Relaxed structures: Ge2SiC

In Ge2SiC, one Si atom in 8 (next to 4 C) was replaced by Al or Mn. All runs used one cell of 32 atoms, in which the atoms and the lattice relaxed.

Ge2SiC (P3m1), relaxed in PBEsol:
{"group": "P3m1", "cell": {"a": 3.508, "c": 12.004}, "sites": [["C", "1a", 0, 0, 0.8854], ["C", "1c", "2/3", "1/3", 0.6836], ["Ge", "1a", 0, 0, 0.0521], ["Ge", "1a", 0, 0, 0.4296], ["Ge", "1a", 0, 0, 0.6346], ["Ge", "1b", "1/3", "2/3", 0.3341], ["Si", "1b", "1/3", "2/3", 0.1389], ["Si", "1c", "2/3", "1/3", 0.8417]]}

Al substituting for Si (next to 4 C) in Ge2SiC (P3m1), 1 in 8, relaxed in PBEsol:
{"group": "P3m1", "cell": {"a": 6.995, "c": 12.082}, "sites": [["Al", "1a", 0, 0, 0.1561], ["C", "1a", 0, 0, 0.3227], ["C", "1b", "1/3", "2/3", 0.1142], ["C", "3d", 0.3491, 0.1746, 0.1139], ["C", "3d", 0.5008, 0.0017, 0.3157], ["Ge", "1b", "1/3", "2/3", 0.3627], ["Ge", "1b", "1/3", "2/3", 0.569], ["Ge", "1b", "1/3", "2/3", 0.9493], ["Ge", "1c", "2/3", "1/3", 0.6652], ["Ge", "3d", 0.1669, 0.3337, 0.6674], ["Ge", "3d", 0.3307, 0.1653, 0.3657], ["Ge", "3d", 0.333, 0.1665, 0.5698], ["Ge", "3d", 0.338, 0.169, 0.9499], ["Si", "1c", "2/3", "1/3", 0.8563], ["Si", "3d", 0.1658, 0.3317, 0.862], ["Si", "3d", 0.5052, 0.0104, 0.1571]]}

Mn substituting for Si (next to 4 C) in Ge2SiC (P3m1), 1 in 8, spin-polarized, relaxed in PBEsol:
{"group": "P3m1", "cell": {"a": 7.006, "c": 12.034}, "sites": [["C", "1a", 0, 0, 0.3201], ["C", "1b", "1/3", "2/3", 0.1136], ["C", "3d", 0.358, 0.179, 0.1162], ["C", "3d", 0.5002, 0.0004, 0.3159], ["Ge", "1b", "1/3", "2/3", 0.3632], ["Ge", "1b", "1/3", "2/3", 0.5701], ["Ge", "1b", "1/3", "2/3", 0.9488], ["Ge", "1c", "2/3", "1/3", 0.6656], ["Ge", "3d", 0.1658, 0.3317, 0.6669], ["Ge", "3d", 0.3298, 0.1649, 0.3626], ["Ge", "3d", 0.334, 0.167, 0.5681], ["Ge", "3d", 0.336, 0.168, 0.954], ["Mn", "1a", 0, 0, 0.1504], ["Si", "1c", "2/3", "1/3", 0.858], ["Si", "3d", 0.1652, 0.3304, 0.8628], ["Si", "3d", 0.5061, 0.0123, 0.1569]]}
